Computed properties of Mg3Hg5Se2Te6 (R3m)

This crystal was built from Mg3Cd5Se2Te6 (R3m; itself made from CdTe by substitution) by replacing Cd by Hg.

The geometry is from LDA (420 eV cutoff) under symmetry constraints. Values from the machine-learned potential PET-OMat-S follow a separate relaxation.

Computing times, on virtual CPUs of a shared Intel Xeon (Granite Rapids) server
Method | k-points | One run
LDA | 7×7×1 | 3.6 min on 2 CPUs
PET-OMat-S | n/a | under 1 s on 1 CPU
One run is the wall time to compute the 16-atom cell from scratch, at fixed geometry with those k-points, plus any analysis of its bands, orbitals and charges, which differs between methods.

The crystal is trigonal (R3m). Its primitive cell in fractional coordinates:
a, b, c = 4.469, 4.469, 29.142 Å; α, β, γ = 94.4°, 94.4°, 60°
Mg 0.996 0.996 0.988
Mg 0.3718 0.3718 0.1153
Mg 0.8773 0.8773 0.632
Se 0.2838 0.2838 0.8513
Se 0.6562 0.6562 0.9685
Hg 0.7483 0.7483 0.2449
Hg 0.1249 0.1249 0.3747
Hg 0.5016 0.5016 0.5047
Hg 0.2536 0.2536 0.7609
Hg 0.6255 0.6255 0.8766
Te 0.0279 0.0279 0.0837
Te 0.4036 0.4036 0.2108
Te 0.7801 0.7801 0.3404
Te 0.1567 0.1567 0.4702
Te 0.5335 0.5335 0.6006
Te 0.909 0.909 0.7271

Method | Formation energy (eV/atom) | Volume per atom (Å³) | Bulk modulus (GPa)
LDA | −0.429 | 31.38 | n/a
PET-OMat-S | −0.449 | 34.27 | 35

It has no band gap in LDA.

At 0 K, PET-OMat-S finds no imaginary vibration in a supercell of 64 atoms.